Crystal record: Mg2Cu4SnSi (P-3m1)

Mg2Cu4SnSi was derived from MgCu2Sn (P63/mmc; itself made from LiCu2Sn by substitution) by making a 2 + 2 superlattice of Sn and Si (0001) planes (on the ordered crystal's own axes).

Method
The geometry is from PBE (GPAW, 550 eV cutoff) under symmetry constraints. Values from the machine-learned potential MACE-MPA-0 follow a separate relaxation.

Computing times, on virtual CPUs of a shared server
Method | k-points | One run
PBE (GPAW) | 8×8×2 | 3 min on 6 CPUs
SCAN (VASP) | 8×8×2 | not given
MACE-MPA-0 | n/a | under 1 s on 1 CPU
One run is the wall time to compute the 16-atom cell from scratch, at fixed geometry with those k-points, plus any analysis of its bands, orbitals and charges, which differs between methods.

A machine-learned potential finds that this structure, once disturbed, distorts and gains at least 48 meV per atom. The density of states is a broadened average over interpolated bands, and can be 20% or more from the value at the Fermi level itself.

Properties
Method | Formation energy (eV/atom) | Volume per atom (Å³) | Density of states within 0.4 eV of E_F (states/eV per atom)
PBE | −0.049 | 15.75 | 0.23
MACE-MPA-0 | −0.061 | 15.57 | n/a

It has no band gap in PBE.

Stability
At 0 K, MACE-MPA-0 finds it unstable, with imaginary vibration at the zone centre (down to 57i cm⁻¹).

Structure
data_Mg2Cu4SnSi
_symmetry_space_group_name_H-M 'P-3m1'
_symmetry_Int_Tables_number 164
_cell_length_a 4.428
_cell_length_b 4.428
_cell_length_c 14.843
_cell_angle_alpha 90
_cell_angle_beta 90
_cell_angle_gamma 120
loop_
_atom_site_label
_atom_site_fract_x
_atom_site_fract_y
_atom_site_fract_z
Mg1 0 0 0.2714
Mg2 0 0 0
Mg3 0 0 0.5
Cu1 0.3333 0.6667 0.218
Cu2 0.6667 0.3333 0.3042
Cu3 0.6667 0.3333 0.4643
Cu4 0.3333 0.6667 0.0503
Si1 0.3333 0.6667 0.378
Sn1 0.6667 0.3333 0.1291